Relaxed structures: MgCo3C

In MgCo3C, one Mg atom in 8 was replaced by Li or Pb. All runs used one cell of 40 atoms, in which the atoms and the lattice relaxed.

MgCo3C (Pm-3m), spin-polarized, relaxed in optPBE-vdW (VASP):
{"group": "Pm-3m", "cell": {"a": 3.782}, "sites": [["C", "1b", 0.5, 0.5, 0.5], ["Co", "3c", 0, 0.5, 0.5], ["Mg", "1a", 0, 0, 0]]}

MgCo3C (Pm-3m), spin-polarized, relaxed in HSE03 (our DFT code) (doubtful):
{"group": "Pm-3m", "cell": {"a": 3.881}, "sites": [["C", "1b", 0.5, 0.5, 0.5], ["Co", "3c", 0, 0.5, 0.5], ["Mg", "1a", 0, 0, 0]]}

Li substituting for Mg in MgCo3C (Pm-3m), 1 in 8, spin-polarized, relaxed in r2SCAN (our DFT code):
{"group": "Pm-3m", "cell": {"a": 7.489}, "sites": [["C", "8g", 0.2492, 0.2492, 0.2492], ["Co", "12i", 0, 0.2464, 0.2464], ["Co", "12j", 0.2465, 0.2465, 0.5], ["Li", "1a", 0, 0, 0], ["Mg", "1b", 0.5, 0.5, 0.5], ["Mg", "3c", 0, 0.5, 0.5], ["Mg", "3d", 0, 0, 0.5]]}

Li substituting for Mg in MgCo3C (Pm-3m), 1 in 8, spin-polarized, relaxed in PBEsol (our DFT code):
{"group": "Pm-3m", "cell": {"a": 7.443}, "sites": [["C", "8g", 0.2495, 0.2495, 0.2495], ["Co", "12i", 0, 0.2483, 0.2483], ["Co", "12j", 0.25, 0.25, 0.5], ["Li", "1a", 0, 0, 0], ["Mg", "1b", 0.5, 0.5, 0.5], ["Mg", "3c", 0, 0.5, 0.5], ["Mg", "3d", 0, 0, 0.5]]}

Li substituting for Mg in MgCo3C (Pm-3m), 1 in 8, spin-polarized, relaxed in optPBE-vdW (VASP):
{"group": "Pm-3m", "cell": {"a": 7.552}, "sites": [["C", "8g", 0.2494, 0.2494, 0.2494], ["Co", "12i", 0, 0.2487, 0.2487], ["Co", "12j", 0.2501, 0.2501, 0.5], ["Li", "1a", 0, 0, 0], ["Mg", "1b", 0.5, 0.5, 0.5], ["Mg", "3c", 0, 0.5, 0.5], ["Mg", "3d", 0, 0, 0.5]]}

Li substituting for Mg in MgCo3C (Pm-3m), 1 in 8, spin-polarized, relaxed in r2SCAN+rVV10 (our DFT code):
{"group": "Pm-3m", "cell": {"a": 7.47}, "sites": [["C", "8g", 0.2492, 0.2492, 0.2492], ["Co", "12i", 0, 0.2464, 0.2464], ["Co", "12j", 0.2467, 0.2467, 0.5], ["Li", "1a", 0, 0, 0], ["Mg", "1b", 0.5, 0.5, 0.5], ["Mg", "3c", 0, 0.5, 0.5], ["Mg", "3d", 0, 0, 0.5]]}

Li substituting for Mg in MgCo3C (Pm-3m), 1 in 8, spin-polarized, relaxed in HSE03 (our DFT code) (doubtful):
{"group": "Pm-3m", "cell": {"a": 7.731}, "sites": [["C", "8g", 0.2496, 0.2496, 0.2496], ["Co", "12i", 0, 0.2446, 0.2446], ["Co", "12j", 0.2459, 0.2459, 0.5], ["Li", "1a", 0, 0, 0], ["Mg", "1b", 0.5, 0.5, 0.5], ["Mg", "3c", 0, 0.5, 0.5], ["Mg", "3d", 0, 0, 0.5]]}

Pb substituting for Mg in MgCo3C (Pm-3m), 1 in 8, spin-polarized, relaxed in r2SCAN (our DFT code):
{"group": "Pm-3m", "cell": {"a": 7.575}, "sites": [["C", "8g", 0.2515, 0.2515, 0.2515], ["Co", "12i", 0, 0.2517, 0.2517], ["Co", "12j", 0.2491, 0.2491, 0.5], ["Mg", "1b", 0.5, 0.5, 0.5], ["Mg", "3c", 0, 0.5, 0.5], ["Mg", "3d", 0, 0, 0.5], ["Pb", "1a", 0, 0, 0]]}

Pb substituting for Mg in MgCo3C (Pm-3m), 1 in 8, spin-polarized, relaxed in PBEsol (our DFT code):
{"group": "Pm-3m", "cell": {"a": 7.48}, "sites": [["C", "8g", 0.2514, 0.2514, 0.2514], ["Co", "12i", 0, 0.2519, 0.2519], ["Co", "12j", 0.2498, 0.2498, 0.5], ["Mg", "1b", 0.5, 0.5, 0.5], ["Mg", "3c", 0, 0.5, 0.5], ["Mg", "3d", 0, 0, 0.5], ["Pb", "1a", 0, 0, 0]]}

Pb substituting for Mg in MgCo3C (Pm-3m), 1 in 8, spin-polarized, relaxed in optPBE-vdW (VASP):
{"group": "Pm-3m", "cell": {"a": 7.592}, "sites": [["C", "8g", 0.2514, 0.2514, 0.2514], ["Co", "12i", 0, 0.2527, 0.2527], ["Co", "12j", 0.2499, 0.2499, 0.5], ["Mg", "1b", 0.5, 0.5, 0.5], ["Mg", "3c", 0, 0.5, 0.5], ["Mg", "3d", 0, 0, 0.5], ["Pb", "1a", 0, 0, 0]]}

Pb substituting for Mg in MgCo3C (Pm-3m), 1 in 8, spin-polarized, relaxed in r2SCAN+rVV10 (our DFT code):
{"group": "Pm-3m", "cell": {"a": 7.553}, "sites": [["C", "8g", 0.2515, 0.2515, 0.2515], ["Co", "12i", 0, 0.2518, 0.2518], ["Co", "12j", 0.2492, 0.2492, 0.5], ["Mg", "1b", 0.5, 0.5, 0.5], ["Mg", "3c", 0, 0.5, 0.5], ["Mg", "3d", 0, 0, 0.5], ["Pb", "1a", 0, 0, 0]]}

Pb substituting for Mg in MgCo3C (Pm-3m), 1 in 8, spin-polarized, relaxed in HSE06 (our DFT code) (doubtful):
{"group": "Pm-3m", "cell": {"a": 7.701}, "sites": [["C", "8g", 0.25, 0.25, 0.25], ["Co", "12i", 0, 0.2505, 0.2505], ["Co", "12j", 0.2483, 0.2483, 0.5], ["Mg", "1b", 0.5, 0.5, 0.5], ["Mg", "3c", 0, 0.5, 0.5], ["Mg", "3d", 0, 0, 0.5], ["Pb", "1a", 0, 0, 0]]}

Pb substituting for Mg in MgCo3C (Pm-3m), 1 in 8, spin-polarized, relaxed in HSE03 (our DFT code) (doubtful):
{"group": "Pm-3m", "cell": {"a": 7.707}, "sites": [["C", "8g", 0.2501, 0.2501, 0.2501], ["Co", "12i", 0, 0.2506, 0.2506], ["Co", "12j", 0.2481, 0.2481, 0.5], ["Mg", "1b", 0.5, 0.5, 0.5], ["Mg", "3c", 0, 0.5, 0.5], ["Mg", "3d", 0, 0, 0.5], ["Pb", "1a", 0, 0, 0]]}
